Relaxed structures: InGa2As2Sb

In InGa2As2Sb, every As atom was replaced by N or P. Each began in the structure of InGa2As2Sb, and the atoms and the lattice relaxed within its symmetry.

InGa2P2Sb (P3m1), held on the lattice of InGa2As2Sb, relaxed in PBEsol (VASP):
{"group": "P3m1", "cell": {"a": 4.202, "c": 10.413}, "sites": [["Ga", "1b", "1/3", "2/3", 0.6588], ["Ga", "1c", "2/3", "1/3", 0.361], ["In", "1a", 0, 0, 0.9748], ["P", "1a", 0, 0, 0.7276], ["P", "1b", "1/3", "2/3", 0.4275], ["Sb", "1c", "2/3", "1/3", 0.1003]]}
